Relaxed structures: SiO2

Biaxial strain was applied to SiO2 in the (001) plane. Positive strain is tensile. The atoms and the rest of the lattice relaxed, so that the only stress is the imposed one.

SiO2 (Ima2), -1.6% biaxial strain in the (001) plane, relaxed in PBEsol (VASP) (doubtful):
{"group": "Ima2", "cell": {"a": 9.666, "b": 8.506, "c": 5.136}, "sites": [["O", "4a", 0, 0, 0.0744], ["O", "4b", 0.25, 0.1114, 0.022], ["O", "8c", 0.0488, 0.2078, 0.7052], ["Si", "8c", 0.0873, 0.154, 0.9993]]}

SiO2 (Ima2), -0.8% biaxial strain in the (001) plane, relaxed in PBEsol (VASP) (doubtful):
{"group": "Ima2", "cell": {"a": 9.744, "b": 8.575, "c": 5.139}, "sites": [["O", "4a", 0, 0, 0.0671], ["O", "4b", 0.25, 0.1071, 0.022], ["O", "8c", 0.0522, 0.2114, 0.7083], ["Si", "8c", 0.089, 0.1525, 0.9998]]}

SiO2 (Ima2), +0.8% biaxial strain in the (001) plane, relaxed in PBEsol (VASP) (doubtful):
{"group": "Ima2", "cell": {"a": 9.901, "b": 8.713, "c": 5.152}, "sites": [["O", "4a", 0, 0, 0.0504], ["O", "4b", 0.25, 0.1003, 0.0199], ["O", "8c", 0.0582, 0.22, 0.7168], ["Si", "8c", 0.092, 0.1499, 0.0008]]}

SiO2 (Ima2), +1.6% biaxial strain in the (001) plane, relaxed in PBEsol (VASP) (doubtful):
{"group": "Ima2", "cell": {"a": 9.98, "b": 8.782, "c": 5.169}, "sites": [["O", "4a", 0, 0, 0.0386], ["O", "4b", 0.25, 0.0976, 0.0164], ["O", "8c", 0.0606, 0.2266, 0.724], ["Si", "8c", 0.0933, 0.1488, 0.0012]]}

SiO2 (Ima2), +1.6% biaxial strain in the (001) plane, other dimensions held, relaxed in PBEsol (VASP) (doubtful):
{"group": "Ima2", "cell": {"a": 9.98, "b": 8.782, "c": 5.148}, "sites": [["O", "4a", 0, 0, 0.0419], ["O", "4b", 0.25, 0.0974, 0.0181], ["O", "8c", 0.0607, 0.2246, 0.7214], ["Si", "8c", 0.0933, 0.1486, 0.0013]]}
